TmMnCu12 (Fm-3c)

The starting structure is that of LaCoCu12 (Fm-3c), with La replaced by Tm, and Co replaced by Mn.

VASP relaxed the atoms and the lattice in PBE, with PBE PAW potentials (Mn_pv, Cu, Tm_3), a 520 eV cutoff, Gaussian smearing of 0.1 eV and 4×4×4 k-points along the computed cell's own vectors. The spins are collinear and spin–orbit coupling is left out, so no moment has an orbital part. An atom's moment is the part within a sphere round it, so the atoms' moments needn't add up to the cell's. In a test, such moments on V to Ni lay typically 0.2 to 0.4 μB from measured ordered moments. In a test, a search of spin orders like the one below ended with antiparallel spins for three in four known antiferromagnets, and with parallel ones for seven in eight ferromagnets.

Computing times, on virtual CPUs of a shared server
Method | k-points | Work | Runs | Total CPU time
PBE (VASP) | 4×4×4 | 1 cell of 28 atoms, relaxed | 3 | 1.7 h
A total includes any relaxation, mostly from another method's geometry, and further runs for band edges, spin states, other properties or references, whose cells and meshes can differ.

The 4f electrons of Tm are frozen in the core, as in Tm³⁺, so no computed moment includes theirs. By Hund's rules the free ion has 7 μB, from spin and orbit together, and a crystal's field can lower that. The PBE formation energy is against the pure elements, each relaxed by the same method, and has no fitted corrections. In a test on known compounds, such values lay typically 0.05 eV per atom from measured enthalpies, and over 0.18 in one case of ten. It doesn't show whether the crystal is stable against other compounds.

Net spin moment of the 28-atom cell, without the 4f electrons of Tm: PBE gives 5.83 μB
Formation energy: PBE gives −0.003 eV/atom
Volume: PBE gives 13.78 Å³ per atom

In PBE the state given has parallel spins, and no gap or one of under 0.1 eV. Its spins started with sizes of 4 μB on Mn. The crystal was first relaxed from a start with parallel spins, and one other pattern of signs was then tried at that geometry. The first state is the one given. The other had antiparallel spins that cancel, and lay 129 meV per atom of Mn above it. An order that wasn't tried may lie lower. The relaxation kept the symmetry of the atoms and their starting spins. Any distortions of under 0.02 Å were then averaged out.

The crystal is cubic (Fm-3c). Its 28-atom cell in POSCAR format:
TmMnCu12
1.0
0 5.7784 5.7784
5.7784 0 5.7784
5.7784 5.7784 0
Mn Cu Tm
2 24 2
Direct
0.5 0.5 0.5
0 0 0
0.201 0.4375 0.799
0.4375 0.201 0.5625
0.5625 0.799 0.4375
0.299 0.0625 0.9375
0.0625 0.299 0.701
0.701 0.0625 0.299
0.299 0.9375 0.701
0.0625 0.9375 0.299
0.701 0.299 0.9375
0.4375 0.5625 0.799
0.799 0.4375 0.5625
0.5625 0.201 0.799
0.5625 0.4375 0.201
0.799 0.201 0.4375
0.201 0.5625 0.4375
0.201 0.799 0.5625
0.4375 0.799 0.201
0.9375 0.299 0.0625
0.9375 0.701 0.299
0.299 0.701 0.0625
0.9375 0.0625 0.701
0.701 0.9375 0.0625
0.0625 0.701 0.9375
0.799 0.5625 0.201
0.25 0.25 0.25
0.75 0.75 0.75

Spin moments in μB, without the 4f electrons of Tm, in the same order of atoms:
PBE: 3.13 3.13 0.00 0.00 0.00 0.00 0.00 0.00 0.00 0.00 0.00 0.00 0.00 0.00 0.00 0.00 0.00 0.00 0.00 0.00 0.00 0.00 0.00 0.00 0.00 0.00 −0.11 −0.11